Relaxed structures: Nd2NiO4

The amount of N in Nd2NiO4 was varied, by putting it in place of one O atom (4-fold site) in cells of 35, 14 and 7 atoms. In each cell the atoms and the lattice relaxed.

N substituting for O (4-fold site) in Nd2NiO4 (I4/mmm), 12.5% N, spin-polarized, relaxed in PBEsol (VASP):
14
Lattice="3.8229 3.8229 0 3.8219 -3.8219 0 1.9115 1.9115 -5.9248" pbc="T T T"
O 3.823 1.912 -5.895
O 7.645 1.912 -5.911
Nd 3.802 0.001 -4.188
Nd 3.844 3.823 -4.188
O 3.822 -1.911 -2.962
N 1.911 0 -2.962
O 5.734 0.001 -2.962
O 3.823 1.912 -2.962
Nd 1.912 1.891 -1.737
Nd 5.733 1.933 -1.737
Ni 3.821 -3.821 0
O 3.822 -1.911 -0.013
Ni 3.823 0 0
O 3.823 1.912 -0.03
